Relaxed structures: SnGeO4

In SnGeO4, every Sn atom was replaced by Ti, Zr or Hf. Each began in the structure of SnGeO4, and the atoms and the lattice relaxed within its symmetry.

TiGeO4 (Pnc2), relaxed in PBEsol (GPAW):
{"group": "Pnc2", "cell": {"a": 4.856, "b": 4.483, "c": 5.375}, "sites": [["Ge", "2b", 0.5, 0, 0.839], ["O", "4c", 0.1761, 0.2195, 0.8812], ["O", "4c", 0.3314, 0.7357, 0.6075], ["Ti", "2a", 0, 0, 0.1835]]}

TiGeO4 (Pnc2), held on the lattice of SnGeO4, relaxed in PBEsol (GPAW):
{"group": "Pnc2", "cell": {"a": 5.022, "b": 4.559, "c": 5.54}, "sites": [["Ge", "2b", 0.5, 0, 0.844], ["O", "4c", 0.1757, 0.2185, 0.8755], ["O", "4c", 0.3321, 0.7299, 0.613], ["Ti", "2a", 0, 0, 0.1791]]}
